Relaxed structures: W2MoSi6

In W2MoSi6, one W atom in 6 was replaced by Cr, Zr or Nb. All runs used one cell of 27 atoms, in which the atoms and the lattice relaxed.

Cr substituting for W in W2MoSi6 (Fmmm), 1 in 6, relaxed in PBE:
{"group": "Fmm2", "cell": {"a": 7.838, "b": 13.626, "c": 13.627}, "sites": [["Cr", "4a", 0, 0, 0.6671], ["Mo", "4a", 0, 0, 0.3329], ["Mo", "8c", 0, 0.1665, 0.8331], ["Si", "8d", 0.1633, 0, 0.831], ["Si", "8d", 0.1636, 0, 0.502], ["Si", "8d", 0.1687, 0, 0.167], ["Si", "16e", 0.1635, 0.1644, 0.667], ["Si", "16e", 0.1656, 0.1665, 0.3331], ["Si", "16e", 0.1657, 0.1665, 0.9999], ["W", "4a", 0, 0, 0.0001], ["W", "8c", 0, 0.1663, 0.1669], ["W", "8c", 0, 0.1665, 0.4999]]}

Zr substituting for W in W2MoSi6 (Fmmm), 1 in 6, relaxed in PBE:
{"group": "Fmm2", "cell": {"a": 7.954, "b": 13.759, "c": 13.758}, "sites": [["Mo", "4a", 0, 0, 0.3339], ["Mo", "8c", 0, 0.1675, 0.8341], ["Si", "8d", 0.1625, 0, 0.167], ["Si", "8d", 0.1673, 0, 0.8364], ["Si", "8d", 0.1674, 0, 0.4963], ["Si", "16e", 0.1653, 0.1664, 0.3331], ["Si", "16e", 0.1653, 0.1665, 0], ["Si", "16e", 0.1674, 0.1699, 0.6669], ["W", "4a", 0, 0, 0.9993], ["W", "8c", 0, 0.1671, 0.1669], ["W", "8c", 0, 0.1673, 0.4991], ["Zr", "4a", 0, 0, 0.6665]]}

Nb substituting for W in W2MoSi6 (Fmmm), 1 in 6, relaxed in PBE:
{"group": "Fmm2", "cell": {"a": 7.91, "b": 13.705, "c": 13.705}, "sites": [["Mo", "4a", 0, 0, 0.3336], ["Mo", "8c", 0, 0.1672, 0.8339], ["Nb", "4a", 0, 0, 0.6668], ["Si", "8d", 0.1649, 0, 0.1669], ["Si", "8d", 0.1659, 0, 0.8341], ["Si", "8d", 0.166, 0, 0.4989], ["Si", "16e", 0.1653, 0.1665, 0.3332], ["Si", "16e", 0.1654, 0.1666, 0.9999], ["Si", "16e", 0.166, 0.1674, 0.6669], ["W", "4a", 0, 0, 0.9995], ["W", "8c", 0, 0.1669, 0.1669], ["W", "8c", 0, 0.1671, 0.4993]]}
